Relaxed structures: LaTi2BiO6

In LaTi2BiO6, every Ti atom was replaced by Sc, V, Fe or Ru. Each began in the structure of LaTi2BiO6, and the atoms and the lattice relaxed within its symmetry.

LaSc2BiO6 (R32), held on the lattice of LaTi2BiO6, relaxed in PBEsol (VASP):
{"group": "R32", "cell": {"a": 5.649, "c": 13.02}, "sites": [["Bi", "3a", 0, 0, 0], ["La", "3b", 0, 0, 0.5], ["O", "9d", 0, 0.4033, 0], ["O", "9e", 0, 0.5922, 0.5], ["Sc", "6c", 0, 0, 0.2493]]}
